Relaxed structures: Cd2SSe

The amount of As in Cd2SSe was varied, by putting it in place of one S atom in cells of 32 and 16 atoms. In each cell the atoms and the lattice relaxed.

As substituting for S in Cd2SSe (P4/mmm), 12.5% As, relaxed in PBEsol (VASP):
{"group": "I4/mmm", "cell": {"a": 11.092, "c": 11.049}, "sites": [["As", "2b", 0, 0, 0.5], ["Cd", "4d", 0, 0.5, 0.25], ["Cd", "4e", 0, 0, 0.2456], ["Cd", "8f", 0.25, 0.25, 0.25], ["Cd", "8i", 0, 0.2499, 0], ["Cd", "8j", 0, 0.2521, 0.5], ["S", "2a", 0, 0, 0], ["S", "4c", 0, 0.5, 0], ["S", "8h", 0.243, 0.243, 0], ["Se", "16n", 0, 0.2516, 0.2522]]}

As substituting for S in Cd2SSe (P4/mmm), 25% As, relaxed in PBEsol (VASP):
{"group": "I4/mmm", "cell": {"a": 7.858, "c": 11.065}, "sites": [["As", "2a", 0, 0, 0], ["Cd", "4d", 0, 0.5, 0.25], ["Cd", "4e", 0, 0, 0.2527], ["Cd", "8h", 0.2488, 0.2488, 0.5], ["S", "2b", 0, 0, 0.5], ["S", "4c", 0, 0.5, 0], ["Se", "8f", 0.25, 0.25, 0.25]]}
